Cubic BaPt4In from first principles

The starting structure is a calculated one from the Alexandria database (agm002281922).

How was it computed?
Structure relaxed by r2SCAN in our DFT code. Also run on that structure: RPA@r2SCAN (VASP). Relaxed separately: the hybrid HSE06 (our DFT code) and PBEsol (our DFT code).

Computing times, on virtual CPUs of a shared AMD EPYC server
Method | k-points | One run
r2SCAN (our DFT code) | 8×8×8 | 57 s on 1 CPU
r2SCAN (VASP) | 8×8×8 | not given
PBEsol (our DFT code) | 8×8×8 | 32 s on 1 CPU
r2SCAN+SOC (our DFT code) | 8×8×8 | 93 s on 1 CPU
SCAN+rVV10 (VASP) | 8×8×8 | not given
HSE06 (our DFT code) | 7×7×7 | 58 s on 6 CPUs
RPA@r2SCAN (VASP) | n/a | not given
One run is the wall time to compute the 6-atom cell from scratch, at fixed geometry with those k-points, plus any analysis of its bands, orbitals and charges, which differs between methods. The RPA's time for a cell covers about twenty starts of its program, on the primitive cell and several k-meshes, which count as one run.

The RPA's numerical error is about 5 meV per atom in a crystal with a clear gap and 15 in one without, or at times three times that, so it doesn't resolve smaller differences. HSE06 tends to make a metal's bands too wide and its moments too large, so a GGA is often nearer to measurement. The density of states is a broadened average over interpolated bands, and can be 20% or more from the value at the Fermi level itself.

Where are the atoms?
The crystal is cubic, F-43m (No. 216), with a = 7.797 Å. Its sites are In 4c (1/4, 1/4, 1/4); Ba 4a (0, 0, 0); Pt 16e (0.124, 0.124, 0.624).

What is known of its stability?
At 0 K, r2SCAN finds no imaginary vibration at the zone centre.

What does the calculation predict?
Property | Method and value
Formation energy (eV/atom) | r2SCAN gives −0.601, HSE06 gives −0.645, PBEsol gives −0.533, RPA@r2SCAN gives −0.587
Volume per atom (Å³) | r2SCAN gives 19.75, HSE06 gives 19.57, PBEsol gives 19.20
Bulk modulus (GPa) | HSE06 gives 136, PBEsol gives 147
Density of states at E_F (states/eV per atom) | r2SCAN gives 0.30, HSE06 gives 0.26, PBEsol gives 0.31
Shear modulus (GPa) | PBEsol gives 47
Debye temperature from elasticity (K) | PBEsol gives 222
Highest phonon at Γ (cm⁻¹) | r2SCAN gives 193, HSE06 gives 198, PBEsol gives 204

It has no band gap in r2SCAN, and the states at the Fermi level are mainly Pt d. It has none in HSE06 either.